Relaxed structures: HfW2Mo3N6

Biaxial strain was applied to HfW2Mo3N6 in the (11-20) plane. Positive strain is tensile. The atoms and the rest of the lattice relaxed, so that the only stress is the imposed one.

HfW2Mo3N6 (P-3m1), +0.75% biaxial strain in the (11-20) plane, relaxed in PBEsol (VASP):
{"group": "C2/m", "cell": {"a": 4.99, "b": 2.844, "c": 17.283, "beta": 90.0}, "sites": [["Hf", "2a", 0, 0, 0], ["Mo", "2c", 0, 0, 0.5], ["Mo", "4i", 0, 0, 0.8306], ["N", "4i", 0.1681, 0.5, 0.0886], ["N", "4i", 0.1683, 0.5, 0.4172], ["N", "4i", 0.1685, 0.5, 0.7461], ["W", "4i", 0.0004, 0, 0.6649]]}

HfW2Mo3N6 (P-3m1), +1.5% biaxial strain in the (11-20) plane, relaxed in PBEsol (VASP):
{"group": "C2/m", "cell": {"a": 5.028, "b": 2.83, "c": 17.412, "beta": 90.0}, "sites": [["Hf", "2a", 0, 0, 0], ["Mo", "2c", 0, 0, 0.5], ["Mo", "4i", 0.0003, 0, 0.8307], ["N", "4i", 0.1693, 0.5, 0.0888], ["N", "4i", 0.1697, 0.5, 0.4173], ["N", "4i", 0.1704, 0.5, 0.7459], ["W", "4i", 0.0007, 0, 0.6649]]}

HfW2Mo3N6 (P-3m1), +2.25% biaxial strain in the (11-20) plane, relaxed in PBEsol (VASP):
{"group": "C2/m", "cell": {"a": 5.065, "b": 2.816, "c": 17.54, "beta": 90.0}, "sites": [["Hf", "2a", 0, 0, 0], ["Mo", "2c", 0, 0, 0.5], ["Mo", "4i", 0.0008, 0, 0.8307], ["N", "4i", 0.1703, 0.5, 0.0891], ["N", "4i", 0.1711, 0.5, 0.4173], ["N", "4i", 0.1722, 0.5, 0.7456], ["W", "4i", 0.0009, 0, 0.6649]]}

HfW2Mo3N6 (P-3m1), +2.25% biaxial strain in the (11-20) plane, other dimensions held, relaxed in PBEsol (VASP):
{"group": "C2/m", "cell": {"a": 5.065, "b": 2.86, "c": 17.54, "beta": 90.0}, "sites": [["Hf", "2a", 0, 0, 0], ["Mo", "2c", 0, 0, 0.5], ["Mo", "4i", 0.0002, 0, 0.8306], ["N", "4i", 0.1688, 0.5, 0.0891], ["N", "4i", 0.1692, 0.5, 0.4171], ["N", "4i", 0.1698, 0.5, 0.7454], ["W", "4i", 0.0006, 0, 0.6648]]}
